Monoclinic SrHfC4 from first principles

SrHfC4 was built from CaZrC4 (C2/m; itself made from GdC2 by substitution) by rearranging the Ca and Zr atoms into a pattern of space group P-1, then replacing Ca by Sr, then replacing Zr by Hf.

The geometry is from PBEsol (our DFT code, 420 eV cutoff) under symmetry constraints. Values from the machine-learned potential PET-OMat-S follow a separate relaxation.

Computing times, on virtual CPUs of a shared Intel Xeon (Granite Rapids) server
Method | k-points | One run
PBEsol (our DFT code) | 8×8×8 | 25 s on 1 CPU
r2SCAN (VASP) | 8×8×8 | not given
PET-OMat-S | n/a | under 1 s on 1 CPU
One run is the wall time to compute the 6-atom cell from scratch, at fixed geometry with those k-points, plus any analysis of its bands, orbitals and charges, which differs between methods.

The density of states is a broadened average over interpolated bands, and can be 20% or more from the value at the Fermi level itself. The formation energy's elemental references include diamond-cubic C.

data_SrHfC4
_symmetry_space_group_name_H-M 'C2/m'
_symmetry_Int_Tables_number 12
_cell_length_a 7.304
_cell_length_b 3.513
_cell_length_c 7.097
_cell_angle_alpha 90
_cell_angle_beta 117.92
_cell_angle_gamma 90
loop_
_atom_site_label
_atom_site_fract_x
_atom_site_fract_y
_atom_site_fract_z
C1 0.176 0 0.7492
C2 0.2901 0 0.6516
Sr1 0 0 0
Hf1 0 0.5 0.5

Property | Method and value
Formation energy (eV/atom) | PBEsol gives 0.030, PET-OMat-S gives −0.006
Volume per atom (Å³) | PBEsol gives 13.41, PET-OMat-S gives 13.91
Bulk modulus (GPa) | PBEsol gives 114, PET-OMat-S gives 105
Density of states at E_F (states/eV per atom) | PBEsol gives 0.25
Shear modulus (GPa) | PBEsol gives 51, PET-OMat-S gives 43
Highest phonon at Γ (cm⁻¹) | PBEsol gives 1596, PET-OMat-S gives 1589

It has no band gap in PBEsol, and the states at the Fermi level are mainly Hf d and C p.

At 0 K, PBEsol finds no imaginary vibration at the zone centre, though PET-OMat-S finds it unstable, with imaginary vibration in a supercell of 48 atoms (down to 60i cm⁻¹). In PBEsol it is unstable against its elements.